Computed properties of CsKPdCl4 (Pmmm)

The starting structure is a calculated one from the Open Quantum Materials Database.

How was it computed?
Our DFT code relaxed the cell in r2SCAN, with our DFT code's soft PAW datasets, plane waves to 500 eV, Gaussian smearing of 0.02 eV. That geometry also served for the hybrid HSE06 (VASP). A copy was also relaxed with PBEsol (our DFT code).

Computing times, on virtual CPUs of a shared AMD EPYC server
Method | k-points | One run
r2SCAN (our DFT code) | 6×4×4 | 48 s on 1 CPU
PBEsol (our DFT code) | 6×4×4 | 31 s on 1 CPU
LAK (VASP) | 6×4×4 | not given
B3PW91 (VASP) | 3×2×2 | not given
HSE06 (VASP) | 3×2×2 | not given
PBEsol+DMFT (w2dynamics) | 8×6×4 | not given
One run is the wall time to compute the 7-atom cell from scratch, at fixed geometry with those k-points, plus any analysis of its bands, orbitals and charges, which differs between methods. DMFT's k-points and times are for primitive cells, which can have fewer atoms, and one run covers its bands and all the iterations of its loop.

Where are the atoms?
data_CsKPdCl4
_symmetry_space_group_name_H-M 'Pmmm'
_symmetry_Int_Tables_number 47
_cell_length_a 4.302
_cell_length_b 7.043
_cell_length_c 7.721
_cell_angle_alpha 90
_cell_angle_beta 90
_cell_angle_gamma 90
loop_
_atom_site_label
_atom_site_fract_x
_atom_site_fract_y
_atom_site_fract_z
Cl1 0.5 0.2357 0.2899
K1 0 0.5 0.5
Pd1 0.5 0 0.5
Cs1 0 0 0

What is known of its stability?
At 0 K, r2SCAN finds no imaginary vibration at the zone centre.

What does the calculation predict?
Property | Method and value
Band gap (eV) | r2SCAN gives 1.89, HSE06 gives 3.24, PBEsol gives 1.64
Formation energy (eV/atom) | r2SCAN gives −1.635, PBEsol gives −1.450
Volume per atom (Å³) | r2SCAN gives 33.42, PBEsol gives 32.29
Mean static permittivity | r2SCAN gives 4.7, PBEsol gives 5.2
Bulk modulus (GPa) | PBEsol gives 13

In r2SCAN the gap is direct; the valence edge is mainly Pd d and Cl p; the conduction edge is mainly Pd d and Cl p. Local-orbital LDA in the program SIESTA disagrees on the volume per atom, giving 29.27 Å³. The Bethe-Salpeter method HSE06+BSE in the program VASP has no result, as its attraction between an electron and a hole came out nearly as large as the gap, or larger. Dynamical mean-field theory (PBEsol+DMFT in w2dynamics; U = 5.2 eV and J = 0.7 eV on Pd d; a static U of 4 eV on Cl p) describes the paramagnet at 600 K. Such results depend on U and J, and a gap is typically 0.6 eV off. The paramagnet is an insulator, whose states are 87% Pd d just below the gap and 47% just above. It has a gap of about 1.2 eV and no large unscreened d moment.